Orthorhombic Cr3Co9O16 from first principles

The starting structure is that of Co9Cu3O16 (C222), with Cu replaced by Cr.

VASP relaxed the atoms and the lattice in PBE+U, with PBE PAW potentials (O, Cr_pv, Co), a 520 eV cutoff, Gaussian smearing of 0.05 eV, U = 3.7 eV on Cr d, U = 3.32 eV on Co d and 4×4×3 k-points along the computed cell's own vectors. r2SCAN was run once at that geometry, with no U, from the same starting spins. Its potential for Cr has the 3p shell in the core. The spins are collinear and spin–orbit coupling is left out, so no moment has an orbital part. An atom's moment is the part within a sphere round it, so the atoms' moments needn't add up to the cell's. In a test, such moments on V to Ni lay typically 0.2 to 0.4 μB from measured ordered moments. In a test, a search of spin orders like the one below ended with antiparallel spins for three in four known antiferromagnets, and with parallel ones for seven in eight ferromagnets.

Computing times, on virtual CPUs of a shared server
Method | k-points | Work | Runs | Total CPU time
PBE+U (VASP) | 4×4×3 | 1 cell of 28 atoms, relaxed | 25 | 60 h
r2SCAN (VASP) | 4×4×3 | 1 cell of 28 atoms, fixed geometry | 1 | 2.6 h
A total includes any relaxation, mostly from another method's geometry, and further runs for band edges, spin states, other properties or references, whose cells and meshes can differ.

The PBE+U formation energy is against the pure elements, each relaxed by the same method but with no U on Cr or Co. It includes the fitted corrections of Wang et al. (2021) that the Materials Project uses: −0.687 eV for each O, −1.999 eV for each Cr and −1.638 eV for each Co. In a test on known compounds, such values lay typically 0.05 eV per atom from measured enthalpies, and over 0.18 in one case of ten. It doesn't show whether the crystal is stable against other compounds.

Net spin moment of the 28-atom cell: PBE+U gives 13.00 μB, r2SCAN gives 15.01 μB
Formation energy: PBE+U gives −1.490 eV/atom
Volume: PBE+U gives 10.51 Å³ per atom

In PBE+U the state given has antiparallel spins that don't cancel, and a gap at the computed k-points. Its spins started with sizes of 4 μB on Cr and 4 μB on Co. The crystal was first relaxed from a start with parallel spins, and two other patterns of signs were then tried at that geometry. The lower lay 6 meV per atom of Co or Cr below the first state, so it was relaxed in its turn and is the one given. The first had parallel spins, with a net moment of 31.00 μB for this cell. So small a difference leaves the true order open. The relaxation kept the symmetry of the atoms and their starting spins. Any distortions of under 0.02 Å were then averaged out. r2SCAN reached another spin state than PBE+U did.

The crystal is orthorhombic, C222 (No. 21), with a = 8.329 Å, b = 8.404 Å, c = 8.409 Å. These and the sites are of the conventional cell, and the computed one has 28 atoms.

Element | Site | Position | Spin moment in PBE+U (μB) | Spin moment in r2SCAN (μB)
O | 8l | 0.3732, 0.6248, 0.1248 | 0.08 | 0.16
O | 8l | 0.1235, 0.3739, 0.1241 | 0.09 | 0.16
O | 8l | 0.1259, 0.3726, 0.6274 | −0.17 | 0.06
O | 8l | 0.1242, 0.1227, 0.3752 | 0.09 | 0.16
Cr | 4k | 1/4, 1/4, 0.2507 | −1.84 | −1.88
Cr | 2a | 0, 0, 0 | −1.80 | −1.83
Co | 8l | 0.1255, 0.6249, 0.1262 | 2.64 | 2.65
Co | 8l | 0.1264, 0.1265, 0.6254 | 2.61 | 2.67
Co | 2c | 0, 1/2, 1/2 | −3.00 | −2.76